Relaxed structures: CdHgO2

Biaxial strain was applied to CdHgO2 in the (001) plane. Positive strain is tensile. The atoms and the rest of the lattice relaxed, so that the only stress is the imposed one.

CdHgO2 (P4/mmm), unstable to distortion according to a learned potential, relaxed in PBE (VASP):
{"group": "P4/mmm", "cell": {"a": 3.443, "c": 4.85}, "sites": [["Cd", "1a", 0, 0, 0], ["Hg", "1d", 0.5, 0.5, 0.5], ["O", "1b", 0, 0, 0.5], ["O", "1c", 0.5, 0.5, 0]]}

CdHgO2 (P4/mmm), -1.5% biaxial strain in the (001) plane, relaxed in PBE (VASP):
{"group": "P4/mmm", "cell": {"a": 3.392, "c": 4.963}, "sites": [["Cd", "1a", 0, 0, 0], ["Hg", "1d", 0.5, 0.5, 0.5], ["O", "1b", 0, 0, 0.5], ["O", "1c", 0.5, 0.5, 0]]}

CdHgO2 (P4/mmm), +1.5% biaxial strain in the (001) plane, relaxed in PBE (VASP):
{"group": "P4/mmm", "cell": {"a": 3.495, "c": 4.755}, "sites": [["Cd", "1a", 0, 0, 0], ["Hg", "1d", 0.5, 0.5, 0.5], ["O", "1b", 0, 0, 0.5], ["O", "1c", 0.5, 0.5, 0]]}

CdHgO2 (P4/mmm), +3% biaxial strain in the (001) plane, relaxed in PBE (VASP):
{"group": "P4/mmm", "cell": {"a": 3.546, "c": 4.675}, "sites": [["Cd", "1a", 0, 0, 0], ["Hg", "1d", 0.5, 0.5, 0.5], ["O", "1b", 0, 0, 0.5], ["O", "1c", 0.5, 0.5, 0]]}

CdHgO2 (P4/mmm), +3% biaxial strain in the (001) plane, other dimensions held, relaxed in PBE (VASP):
{"group": "P4/mmm", "cell": {"a": 3.546, "c": 4.85}, "sites": [["Cd", "1a", 0, 0, 0], ["Hg", "1d", 0.5, 0.5, 0.5], ["O", "1b", 0, 0, 0.5], ["O", "1c", 0.5, 0.5, 0]]}
